Crystal record: La2NiTiS6 (Fm-3m)

The starting structure is that of La2CoTiO6 (Fm-3m), with Co replaced by Ni and O replaced by S.

Method
PBEsol: plane-wave DFT (VASP), gave the structure
MACE-MPA-0: machine-learned potential, relaxed for itself
r2SCAN: meta-GGA DFT (our DFT code), relaxed for itself
PBE: plane-wave DFT (our DFT code), relaxed for itself

Computing times, on virtual CPUs of a shared Intel Xeon (Granite Rapids) server
Method | k-points | One run
PBEsol (VASP) | 6×6×6 | not given
PBE (our DFT code) | 6×6×6 | 13 s on 1 CPU
r2SCAN (our DFT code) | 6×6×6 | 30 s on 1 CPU
HSEsol (our DFT code) | 4×4×4 | 2.5 min on 2 CPUs
MACE-MPA-0 | n/a | under 1 s on 1 CPU
One run is the wall time to compute the 10-atom cell from scratch, at fixed geometry with those k-points, plus any analysis of its bands, orbitals and charges, which differs between methods.

A machine-learned potential finds that this structure, once disturbed, distorts and gains at least 192 meV per atom. The density of states is a broadened average over interpolated bands, and can be 20% or more from the value at the Fermi level itself. The properties listed below are for a state with no moment on Ni. The formation energy's elemental references include the S8 molecule.

Structure
The crystal is cubic (Fm-3m). Its primitive cell in POSCAR format:
La2NiTiS6
1.0
0 4.5738 4.5738
4.5738 0 4.5738
4.5738 4.5738 0
S Ti Ni La
6 1 1 2
Direct
0.2555 0.7445 0.2555
0.2555 0.7445 0.7445
0.7445 0.2555 0.7445
0.7445 0.2555 0.2555
0.7445 0.7445 0.2555
0.2555 0.2555 0.7445
0 0 0
0.5 0.5 0.5
0.75 0.75 0.75
0.25 0.25 0.25

Properties
Method | Formation energy (eV/atom) | Volume per atom (Å³) | Density of states at E_F (states/eV per atom)
PBEsol | −1.403 | 19.14 | 0.31
MACE-MPA-0 | −1.303 | 20.28 | n/a
r2SCAN | −1.587 | 19.94 | 0.31
PBE | −1.335 | 20.02 | 0.33

It has no band gap in PBEsol, and the states at the Fermi level are mainly Ni d and S p.

Stability
At 0 K, MACE-MPA-0 finds it unstable, with imaginary vibration at the zone centre (down to 151i cm⁻¹).